Computed properties of Ga7P3As2Sb2 (R3m)

The starting structure is that of GaAs (F-43m), with 3/7 of the As replaced by P and 2/7 of the As replaced by Sb in one ordered arrangement.

How was it computed?
We optimised the atoms and lattice with plane-wave r2SCAN, keeping the symmetry. We then ran the hybrid HSE06 on the result.

Computing times, on virtual CPUs of a shared AMD EPYC server
Method | k-points | One run
r2SCAN | 7×7×7 | 3.1 min on 2 CPUs
HSE06 | 4×4×4 | 95 s on 4 CPUs
B3LYP | 4×4×4 | 88 s on 4 CPUs
One run is the wall time to compute the 14-atom cell from scratch, at fixed geometry with those k-points, plus any analysis of its bands, orbitals and charges, which differs between methods.

Spin-orbit coupling is left out of the properties listed below, though the crystal holds Sb. The formation energy's elemental references include orthorhombic P. For the thermal conductivity, force constants were fitted to randomly displaced supercells, with k-meshes of their own, for the phonons' Boltzmann equation with three-phonon, four-phonon and isotope scattering. The crystal is perfect, ordered and at its 0 K volume, and conduction and scattering by electrons are left out. With r2SCAN or PBEsol, half of about 90 measured crystals came within a fifth and nine in ten within a factor of 2, not counting the softest and most anharmonic, for which no value is given. Where a gap was too narrow for Born charges, long-range dipole forces are left out, which in tests changed a value by up to about 10%. A random alloy can conduct several times less than an ordered one, and tens of times less if its masses differ widely. A learned potential lacks long-range dipole forces, and is typically 10 to 25% from DFT.

What does the calculation predict?
Method | Band gap (eV) | Formation energy (eV/atom) | Volume per atom (Å³) | Mean lattice thermal conductivity at 300 K (W/(m K))
r2SCAN | 0.00 | −0.361 | 23.31 | 19.2
HSE06 | 0.29 | n/a | n/a | n/a

It has no band gap in r2SCAN. The machine-learned potential PET-OMat-S disagrees on the mean lattice thermal conductivity at 300 K, giving 11.4 W/(m K).

What is known of its stability?
At 0 K, r2SCAN finds no imaginary vibration at the zone centre.

Where are the atoms?
Trigonal, R3m (No. 160, hexagonal axes), with a = 4.037 Å, c = 69.352 Å
P 3a (0, 0, 0.2533), 3a (0, 0, 0.1032), 3a (0, 0, 0.3919)
Ga 3a (0, 0, 0.0012), 3a (0, 0, 0.2875), 3a (0, 0, 0.5763), 3a (0, 0, 0.8565), 3a (0, 0, 0.1371), 3a (0, 0, 0.4261), 3a (0, 0, 0.7148)
As 3a (0, 0, 0.9658), 3a (0, 0, 0.6794)
Sb 3a (0, 0, 0.5381), 3a (0, 0, 0.8187)